Relaxed structures: Y3AsS2

Films of Y3AsS2 with (10-10) faces were cut to different thicknesses. Each has the bulk's composition, and bare surfaces. Indices refer to the conventional cell of the ordered crystal (P-3m1). On the cubic axes of the simpler crystal in which S and As aren't told apart, (10-10) is of the type {211}. The in-plane lattice was held at the bulk's, and all atoms relaxed.

Y3AsS2 (P-3m1), relaxed in PBEsol:
{"group": "P-3m1", "cell": {"a": 3.938, "c": 9.598}, "sites": [["As", "1b", 0, 0, 0.5], ["S", "2d", "1/3", "2/3", 0.8383], ["Y", "1a", 0, 0, 0], ["Y", "2d", "1/3", "2/3", 0.3278]]}

Y3AsS2 (P-3m1), relaxed in r2SCAN+rVV10:
{"group": "P-3m1", "cell": {"a": 3.974, "c": 9.687}, "sites": [["As", "1b", 0, 0, 0.5], ["S", "2d", "1/3", "2/3", 0.8384], ["Y", "1a", 0, 0, 0], ["Y", "2d", "1/3", "2/3", 0.3292]]}

The (10-10) surface of Y3AsS2 (P-3m1), 3.4 Å film, relaxed in r2SCAN:
6
Lattice="3.9868 0 0 0 9.7202 0 0 0 15.2737" pbc="T T F"
S 0 8.751 6.102
Y 0 2.96 7.535
Y 1.993 0 7.637
As 1.993 4.86 7.637
Y 0 6.761 7.739
S 0 0.969 9.171

The (10-10) surface of Y3AsS2 (P-3m1), 3.4 Å film, relaxed in PBEsol:
6
Lattice="3.9379 0 0 0 9.5986 0 0 0 15.2737" pbc="T T F"
S 0 8.665 6.093
Y 0 2.9 7.524
Y 1.969 0 7.637
As 1.969 4.799 7.637
Y 0 6.698 7.75
S 0 0.933 9.181

The (10-10) surface of Y3AsS2 (P-3m1), 3.4 Å film, relaxed in r2SCAN+rVV10:
6
Lattice="3.9737 0 0 0 9.6878 0 0 0 15.2737" pbc="T T F"
S 0 8.707 6.109
Y 0 2.945 7.495
Y 1.987 0 7.637
As 1.987 4.844 7.637
Y 0 6.743 7.779
S 0 0.981 9.164

The (10-10) surface of Y3AsS2 (P-3m1), 6.8 Å film, relaxed in r2SCAN:
12
Lattice="3.9868 0 0 0 9.7202 0 0 0 18.6842" pbc="T T F"
S 0 8.279 6.55
Y 0 3.049 6.658
As 1.993 4.762 7.53
Y 1.993 9.649 7.544
Y 0 6.481 8.591
S 0 1.548 8.857
S 1.993 8.172 9.827
Y 1.993 3.24 10.093
Y 0 0.071 11.14
As 0 4.958 11.154
Y 1.993 6.671 12.026
S 1.993 1.441 12.134

The (10-10) surface of Y3AsS2 (P-3m1), 6.8 Å film, relaxed in PBEsol:
12
Lattice="3.9379 0 0 0 9.5986 0 0 0 18.6842" pbc="T T F"
S 0 8.166 6.568
Y 0 3.037 6.707
As 1.969 4.733 7.529
Y 1.969 9.504 7.609
Y 0 6.422 8.639
S 0 1.534 8.84
S 1.969 8.064 9.844
Y 1.969 3.177 10.045
Y 0 0.094 11.075
As 0 4.866 11.155
Y 1.969 6.562 11.977
S 1.969 1.432 12.116

The (10-10) surface of Y3AsS2 (P-3m1), 6.8 Å film, relaxed in r2SCAN+rVV10:
12
Lattice="3.9737 0 0 0 9.6878 0 0 0 18.6842" pbc="T T F"
S 0 8.243 6.553
Y 0 3.041 6.654
As 1.987 4.751 7.531
Y 1.987 9.616 7.55
Y 0 6.46 8.602
S 0 1.544 8.854
S 1.987 8.144 9.83
Y 1.987 3.227 10.082
Y 0 0.072 11.135
As 0 4.937 11.153
Y 1.987 6.647 12.03
S 1.987 1.444 12.131

The (10-10) surface of Y3AsS2 (P-3m1), 10.2 Å film, relaxed in r2SCAN:
18
Lattice="3.9868 0 0 0 9.7202 0 0 0 22.0948" pbc="T T F"
Y 0 3.067 6.609
S 0 8.262 6.576
As 1.993 4.799 7.438
Y 1.993 9.637 7.551
Y 0 6.461 8.613
S 0 1.559 8.821
Y 1.993 3.227 9.91
S 1.993 8.136 9.872
Y 0 0 11.047
As 0 4.86 11.047
S 1.993 1.584 12.223
Y 1.993 6.493 12.185
S 0 8.161 13.274
Y 0 3.259 13.481
Y 1.993 0.083 14.544
As 1.993 4.921 14.657
S 0 1.459 15.518
Y 0 6.653 15.485

The (10-10) surface of Y3AsS2 (P-3m1), 10.2 Å film, relaxed in PBEsol:
18
Lattice="3.9379 0 0 0 9.5986 0 0 0 22.0948" pbc="T T F"
S 0 8.164 6.617
Y 0 3.044 6.683
As 1.969 4.763 7.462
Y 1.969 9.492 7.655
Y 0 6.396 8.678
S 0 1.546 8.836
Y 1.969 3.173 9.925
S 1.969 8.018 9.896
Y 0 0 11.047
As 0 4.799 11.047
S 1.969 1.581 12.199
Y 1.969 6.425 12.17
S 0 8.053 13.259
Y 0 3.202 13.417
Y 1.969 0.107 14.44
As 1.969 4.835 14.632
Y 0 6.555 15.412
S 0 1.434 15.477

The (10-10) surface of Y3AsS2 (P-3m1), 10.2 Å film, relaxed in r2SCAN+rVV10:
18
Lattice="3.9737 0 0 0 9.6878 0 0 0 22.0948" pbc="T T F"
Y 0 3.058 6.611
S 0 8.227 6.582
As 1.987 4.787 7.446
Y 1.987 9.604 7.561
Y 0 6.442 8.627
S 0 1.554 8.822
Y 1.987 3.213 9.91
S 1.987 8.107 9.877
Y 0 0 11.047
As 0 4.844 11.047
S 1.987 1.58 12.218
Y 1.987 6.474 12.184
S 0 8.134 13.273
Y 0 3.246 13.468
Y 1.987 0.084 14.534
As 1.987 4.9 14.649
S 0 1.461 15.513
Y 0 6.629 15.484

The (10-10) surface of Y3AsS2 (P-3m1), 13.6 Å film, relaxed in r2SCAN:
24
Lattice="3.9868 0 0 0 9.7202 0 0 0 25.5053" pbc="T T F"
S 0 8.276 6.549
Y 0 3.057 6.601
As 1.993 4.802 7.402
Y 1.993 9.633 7.541
Y 0 6.461 8.574
S 0 1.543 8.808
Y 1.993 3.22 9.885
S 1.993 8.133 9.866
As 0 4.892 10.988
Y 0 9.718 11.05
S 1.993 1.586 12.182
Y 1.993 6.489 12.198
Y 0 3.231 13.308
S 0 8.134 13.324
Y 1.993 0.002 14.455
As 1.993 4.828 14.517
S 0 1.587 15.639
Y 0 6.5 15.62
S 1.993 8.177 16.697
Y 1.993 3.259 16.931
Y 0 0.087 17.964
As 0 4.918 18.103
Y 1.993 6.663 18.905
S 1.993 1.445 18.956

The (10-10) surface of Y3AsS2 (P-3m1), 13.6 Å film, relaxed in PBEsol:
24
Lattice="3.9379 0 0 0 9.5986 0 0 0 25.5053" pbc="T T F"
S 0 8.178 6.603
Y 0 3.032 6.692
As 1.969 4.763 7.449
Y 1.969 9.495 7.656
Y 0 6.404 8.648
S 0 1.529 8.844
Y 1.969 3.162 9.914
S 1.969 8.012 9.909
As 0 4.828 11.01
Y 0 9.597 11.057
S 1.969 1.563 12.188
Y 1.969 6.422 12.208
Y 0 3.177 13.297
S 0 8.035 13.317
Y 1.969 0.002 14.449
As 1.969 4.77 14.495
S 0 1.586 15.596
Y 0 6.437 15.591
S 1.969 8.07 16.662
Y 1.969 3.195 16.858
Y 0 0.104 17.849
As 0 4.835 18.056
Y 1.969 6.567 18.813
S 1.969 1.421 18.902

The (10-10) surface of Y3AsS2 (P-3m1), 13.6 Å film, relaxed in r2SCAN+rVV10:
24
Lattice="3.9737 0 0 0 9.6878 0 0 0 25.5053" pbc="T T F"
Y 0 3.048 6.608
S 0 8.242 6.559
As 1.987 4.789 7.416
Y 1.987 9.6 7.557
Y 0 6.443 8.592
S 0 1.538 8.815
Y 1.987 3.207 9.891
S 1.987 8.104 9.875
As 0 4.875 10.994
Y 0 9.684 11.054
S 1.987 1.581 12.182
Y 1.987 6.472 12.2
Y 0 3.216 13.305
S 0 8.107 13.324
Y 1.987 0.003 14.451
As 1.987 4.813 14.511
S 0 1.584 15.631
Y 0 6.481 15.614
S 1.987 8.15 16.69
Y 1.987 3.244 16.913
Y 0 0.088 17.949
As 0 4.899 18.089
S 1.987 1.446 18.946
Y 1.987 6.64 18.898
